SrZrRh2 (P4/mmm)

This crystal was derived from SrZrPd2 (P4/mmm) by replacing Pd by Rh.

r2SCAN: meta-GGA DFT (our DFT code), gave the structure
HSE06: hybrid DFT (our DFT code), relaxed for itself
PBEsol: plane-wave DFT (our DFT code), relaxed for itself
PET-OMat-S: machine-learned potential, relaxed for itself

Computing times, on virtual CPUs of a shared AMD EPYC server
Method | k-points | One run
r2SCAN (our DFT code) | 10×10×5 | 30 s on 1 CPU
r2SCAN (VASP) | 10×10×5 | not given
PBEsol (our DFT code) | 10×10×5 | 19 s on 1 CPU
r2SCAN (our DFT code, second run) | 10×10×5 | 22 s on 1 CPU
MS0 (VASP) | 10×10×5 | not given
HSE06 (our DFT code) | 8×8×4 | 48 s on 2 CPUs
PET-OMat-S | n/a | under 1 s on 1 CPU
PBEsol+DMFT (w2dynamics) | 14×14×6 | not given
One run is the wall time to compute the 4-atom cell from scratch, at fixed geometry with those k-points, plus any analysis of its bands, orbitals and charges, which differs between methods. DMFT's k-points and times are for primitive cells, which can have fewer atoms, and one run covers its bands and all the iterations of its loop.

The Fermi velocity is from interpolated bands, which at times puts it 10 to 20% too low. HSE06 tends to make a metal's bands too wide and its moments too large, so a GGA is often nearer to measurement. The density of states is a broadened average over interpolated bands, and can be 20% or more from the value at the Fermi level itself.

The crystal is tetragonal (P4/mmm). Its primitive cell in JSON:
{"lattice_angstrom": [[-3.3086, 0.0, 0.0], [0.0, -3.3086, 0.0], [0.0, 0.0, 7.41]], "species": ["Sr", "Zr", "Rh", "Rh"], "fractional": [[0.0, 0.0, 0.0], [0.0, 0.0, 0.5], [0.5, 0.5, 0.2995], [0.5, 0.5, 0.7005]]}

At 0 K, r2SCAN finds no imaginary vibration at the zone centre.

Property | r2SCAN | HSE06 | PBEsol | PET-OMat-S
Formation energy (eV/atom) | −0.600 | −0.700 | −0.527 | −0.555
Volume per atom (Å³) | 20.28 | 20.19 | 19.70 | 20.65
Bulk modulus (GPa) | n/a | 98 | 102 | 93
Density of states at E_F (states/eV per atom) | 0.40 | 0.35 | 0.44 | n/a
Shear modulus (GPa) | n/a | 41 | 39 | 37
Debye temperature from elasticity (K) | n/a | 280 | 272 | 267
Highest phonon at Γ (cm⁻¹) | 206 | 216 | 208 | 216
Mean Fermi velocity (10⁵ m/s) | 5.3 | 6.0 | 4.7 | n/a

It has no band gap in r2SCAN, and the states at the Fermi level are mainly Rh d and Zr d. It has none in HSE06 either. Dynamical mean-field theory (PBEsol+DMFT in w2dynamics; U = 4.5 eV and J = 0.67 eV on Rh d) describes the paramagnet at 600 K. Such results depend on U and J. The paramagnet is a Fermi liquid. It has a mass enhancement of 1.1 and no large unscreened d moment.